Relaxed structures: Nb6AlGa

In Nb6AlGa, every Al atom was replaced by Sn, Pt or Pb. Each began in the structure of Nb6AlGa, and the atoms and the lattice relaxed within its symmetry.

Nb6AlGa (Pm-3), relaxed in AM05 (VASP):
{"group": "Pm-3", "cell": {"a": 5.146}, "sites": [["Al", "1b", 0.5, 0.5, 0.5], ["Ga", "1a", 0, 0, 0], ["Nb", "6g", 0, 0.2527, 0.5]]}

Nb6GaSn (Pm-3), relaxed in AM05 (VASP):
{"group": "Pm-3", "cell": {"a": 5.205}, "sites": [["Ga", "1a", 0, 0, 0], ["Nb", "6g", 0, 0.2443, 0.5], ["Sn", "1b", 0.5, 0.5, 0.5]]}

Nb6GaPt (Pm-3), relaxed in PBEsol (Quantum ESPRESSO):
{"group": "Pm-3", "cell": {"a": 5.125}, "sites": [["Ga", "1a", 0, 0, 0], ["Nb", "6g", 0, 0.2533, 0.5], ["Pt", "1b", 0.5, 0.5, 0.5]]}

Nb6GaPt (Pm-3), relaxed in AM05 (VASP):
{"group": "Pm-3", "cell": {"a": 5.139}, "sites": [["Ga", "1a", 0, 0, 0], ["Nb", "6g", 0, 0.253, 0.5], ["Pt", "1b", 0.5, 0.5, 0.5]]}

Nb6GaPb (Pm-3), relaxed in r2SCAN (VASP):
{"group": "Pm-3", "cell": {"a": 5.257}, "sites": [["Ga", "1a", 0, 0, 0], ["Nb", "6g", 0, 0.2403, 0.5], ["Pb", "1b", 0.5, 0.5, 0.5]]}

Nb6GaPb (Pm-3), relaxed in PBEsol (Quantum ESPRESSO):
{"group": "Pm-3", "cell": {"a": 5.215}, "sites": [["Ga", "1a", 0, 0, 0], ["Nb", "6g", 0, 0.2404, 0.5], ["Pb", "1b", 0.5, 0.5, 0.5]]}

Nb6GaPb (Pm-3), relaxed in AM05 (VASP):
{"group": "Pm-3", "cell": {"a": 5.229}, "sites": [["Ga", "1a", 0, 0, 0], ["Nb", "6g", 0, 0.2418, 0.5], ["Pb", "1b", 0.5, 0.5, 0.5]]}

Nb6GaSn (Pm-3), held on the lattice of Nb6AlGa, relaxed in r2SCAN (VASP):
{"group": "Pm-3", "cell": {"a": 5.168}, "sites": [["Ga", "1a", 0, 0, 0], ["Nb", "6g", 0, 0.2424, 0.5], ["Sn", "1b", 0.5, 0.5, 0.5]]}

Nb6GaSn (Pm-3), held on the lattice of Nb6AlGa, relaxed in PBEsol (Quantum ESPRESSO):
{"group": "Pm-3", "cell": {"a": 5.13}, "sites": [["Ga", "1a", 0, 0, 0], ["Nb", "6g", 0, 0.2423, 0.5], ["Sn", "1b", 0.5, 0.5, 0.5]]}

Nb6GaSn (Pm-3), held on the lattice of Nb6AlGa, relaxed in AM05 (VASP):
{"group": "Pm-3", "cell": {"a": 5.146}, "sites": [["Ga", "1a", 0, 0, 0], ["Nb", "6g", 0, 0.2441, 0.5], ["Sn", "1b", 0.5, 0.5, 0.5]]}
